Relaxed structures: FeSi

In FeSi, every Fe atom was replaced by Ru or Os. Each began in the structure of FeSi, and the atoms and the lattice relaxed within its symmetry.

OsSi (P213), held on the lattice of FeSi, relaxed in PBE (VASP):
{"group": "P2_13", "cell": {"a": 4.448}, "sites": [["Os", "4a", 0.1433, 0.1433, 0.1433], ["Si", "4a", 0.1566, 0.3434, 0.6566]]}
